Relaxed structures: UWC2

The amount of Re in UWC2 was varied, by putting it in place of one W atom in cells of 32 and 16 atoms. In each cell the atoms and the lattice relaxed.

Re substituting for W in UWC2 (Pnma), 12.5% Re, relaxed in r2SCAN:
32
Lattice="0 -6.4249 0 5.6235 -3.2124 0.0006 0.0013 3.2124 11.0257" pbc="T T T"
C 4.208 -5.622 0.083
C 4.211 -2.409 0.087
W 3.243 -7.228 1.122
W 3.243 -4.016 1.122
U 0.443 -5.622 1.564
U 0.442 -2.409 1.564
C 4.705 -7.229 2.695
C 4.705 -4.014 2.695
C 1.891 -4.013 2.826
C 1.891 -0.806 2.826
U 3.262 -2.409 3.942
U 3.266 -5.622 3.955
W 0.44 -4.01 4.397
W 0.44 -0.809 4.397
C 1.408 -5.622 5.431
C 1.402 -2.409 5.43
C 4.229 -4.018 5.602
C 4.229 -0.8 5.602
Re 5.195 -5.622 6.644
W 5.194 -2.409 6.635
U 2.371 -4.02 7.08
U 2.371 -0.798 7.08
C 3.739 -5.622 8.203
C 3.728 -2.409 8.204
C 0.907 -2.409 8.318
C 0.919 0.803 8.328
U 5.176 -4.016 9.457
U 5.176 -0.803 9.457
W 2.372 -2.409 9.899
W 2.377 0.803 9.903
C 1.406 -4.016 10.938
C 1.406 -0.802 10.938

Re substituting for W in UWC2 (Pnma), 12.5% Re, relaxed in PBEsol:
32
Lattice="0 -6.3466 0 5.5867 -3.1733 0.0003 0.0006 3.1733 10.9895" pbc="T T T"
C 4.18 -5.553 0.079
C 4.185 -2.38 0.082
W 3.226 -7.14 1.125
W 3.226 -3.967 1.125
U 0.443 -5.553 1.555
U 0.443 -2.38 1.554
C 4.665 -7.141 2.695
C 4.665 -3.966 2.695
C 1.87 -3.965 2.807
C 1.87 -0.795 2.807
U 3.245 -5.553 3.945
U 3.242 -2.38 3.938
W 0.44 -3.962 4.374
W 0.44 -0.798 4.374
C 1.397 -5.553 5.415
C 1.392 -2.38 5.42
C 4.2 -3.97 5.581
C 4.2 -0.789 5.581
Re 5.154 -5.553 6.625
W 5.155 -2.38 6.623
U 2.351 -3.972 7.052
U 2.351 -0.788 7.052
C 3.726 -5.553 8.182
C 3.711 -2.38 8.186
C 0.91 -2.38 8.279
C 0.923 0.793 8.293
U 5.139 -3.966 9.43
U 5.139 -0.794 9.43
W 2.352 -2.38 9.859
W 2.36 0.793 9.861
C 1.398 -3.968 10.905
C 1.398 -0.792 10.905

Re substituting for W in UWC2 (Pnma), 25% Re, relaxed in r2SCAN:
16
Lattice="0 -3.2004 0 -5.621 0 -0.0007 -0.0014 0 -11.0301" pbc="T T T"
C -1.422 -2.4 -10.948
W -2.391 -0.8 -9.909
U -5.186 -2.4 -9.468
C -0.925 -0.8 -8.333
C -3.739 -0.8 -8.197
U -2.354 -2.4 -7.081
W -5.179 -0.8 -6.626
C -4.215 -2.4 -5.595
C -1.383 -0.8 -5.422
Re -0.421 -2.4 -4.386
U -3.245 -0.8 -3.946
C -1.884 -2.4 -2.827
C -4.712 -2.4 -2.715
U -0.453 -0.8 -1.573
W -3.25 -2.4 -1.128
C -4.221 -0.8 -0.091

Re substituting for W in UWC2 (Pnma), 25% Re, relaxed in PBEsol:
16
Lattice="0 -3.1625 0 -5.584 0 -0.0001 -0.0003 0 -10.99" pbc="T T T"
C -1.409 -2.372 -10.913
W -2.366 -0.791 -9.865
U -5.146 -2.372 -9.438
C -0.925 -0.791 -8.295
C -3.719 -0.791 -8.176
U -2.337 -2.372 -7.046
W -5.141 -0.791 -6.611
C -4.19 -2.372 -5.567
C -1.376 -0.791 -5.404
Re -0.426 -2.372 -4.363
U -3.231 -0.791 -3.937
C -1.863 -2.372 -2.811
C -4.673 -2.372 -2.714
U -0.451 -0.791 -1.563
W -3.23 -2.372 -1.133
C -4.19 -0.791 -0.086
